Co3Ni2Si5 (P4/mmm)

The starting structure is that of CoSi (Pm-3m), with 2/5 of the Co replaced by Ni in one ordered arrangement.

Method
Structure relaxed by r2SCAN in our DFT code. Relaxed separately: the hybrid HSE06 (our DFT code) and PBEsol (our DFT code).

Computing times, on virtual CPUs of a shared AMD EPYC server
Method | k-points | One run
r2SCAN (our DFT code) | 11×11×2 | 92 s on 1 CPU
PBEsol (our DFT code) | 11×11×2 | 68 s on 1 CPU
mBEEF (VASP) | 11×11×2 | not given
r2SCAN+rVV10 (our DFT code) | 11×11×2 | 2.4 min on 2 CPUs
HSE06 (our DFT code) | 10×10×2 | 50 s on 6 CPUs
One run is the wall time to compute the 10-atom cell from scratch, at fixed geometry with those k-points, plus any analysis of its bands, orbitals and charges, which differs between methods.

r2SCAN: This metal's shear constants change too much with the k-mesh or smearing to give. r2SCAN tends to overstate a metal's moments. HSE06 tends to make a metal's bands too wide and its moments too large, so a GGA is often nearer to measurement. The density of states is a broadened average over interpolated bands, and can be 20% or more from the value at the Fermi level itself. Bulk Co3Ni2Si5 was computed with parallel spins. At its relaxed geometry under PBEsol, one antiparallel start ends within 15 meV per magnetic atom, so the true order is left open. That test may not hold for r2SCAN, which finds much larger moments.

Structure
The crystal is tetragonal (P4/mmm). Its primitive cell in extended XYZ format, in Å:
10
Lattice="2.7331 0 0 0 2.7331 0 0 0 14.2859" pbc="T T T"
Si 1.367 1.367 7.143
Si 1.367 1.367 4.219
Si 1.367 1.367 1.403
Si 1.367 1.367 12.883
Si 1.367 1.367 10.067
Co 0 0 2.799
Co 0 0 0
Co 0 0 11.487
Ni 0 0 8.592
Ni 0 0 5.694

Properties
Property | r2SCAN | HSE06 | PBEsol
Formation energy (eV/atom) | −0.294 | −0.308 | −0.469
Spin moment per atom (μB) | 0.24 | 0.28 | 0.09
Volume per atom (Å³) | 10.67 | 10.66 | 10.62
Bulk modulus (GPa) | 201 | 218 | n/a
Density of states at E_F (states/eV per atom) | 0.36 | 0.12 | 0.64
Highest phonon at Γ (cm⁻¹) | n/a | 441 | 374

It has no band gap in r2SCAN. It has none in HSE06 either.

Stability
At 0 K, PBEsol finds almost no stiffness against one strain, though HSE06 finds no imaginary vibration at the zone centre.